Computed properties of Li2Zn2InSb (R3m)

Li2Zn2InSb was derived from Li2Zn2GaSb (R3m; itself made from Li2Si by substitution) by replacing Ga by In.

How was it computed?
LDA: plane-wave DFT (VASP), gave the structure
MACE-MPA-0: machine-learned potential, relaxed for itself

Computing times, on virtual CPUs of a shared server
Method | k-points | One run
LDA (VASP) | 10×10×10 | 4.4 min on 1 CPU
MACE-MPA-0 | n/a | under 1 s on 1 CPU
One run is the wall time to compute the 6-atom cell from scratch, at fixed geometry with those k-points, plus any analysis of its bands, orbitals and charges, which differs between methods.

A machine-learned potential finds that this structure, once disturbed, distorts and gains at least 30 meV per atom. The density of states is a broadened average over interpolated bands, and can be 20% or more from the value at the Fermi level itself. The k-mesh alone can make changes of about 3% in the density of states, so its trend here is hardly resolved.

Where are the atoms?
The crystal is trigonal (R3m). Its primitive cell in POSCAR format:
Li2Zn2InSb
1.0
-4.4601 0 0
2.2301 -3.8626 0
2.2301 1.2875 6.6628
Li Zn In Sb
2 2 1 1
Direct
0.7526 0.3763 0.129
0.5989 0.7995 0.3984
0.1227 0.5613 0.684
0.4514 0.2257 0.677
0.8948 0.9474 0.8422
0.1796 0.0898 0.2694

What is known of its stability?
At 0 K, MACE-MPA-0 finds it unstable, with imaginary vibration at the zone centre (down to 26i cm⁻¹).

What does the calculation predict?
Method | Formation energy (eV/atom) | Volume per atom (Å³) | Density of states at E_F (states/eV per atom)
LDA | −0.215 | 19.13 | 0.28
MACE-MPA-0 | −0.223 | 21.05 | n/a

It has no band gap in LDA.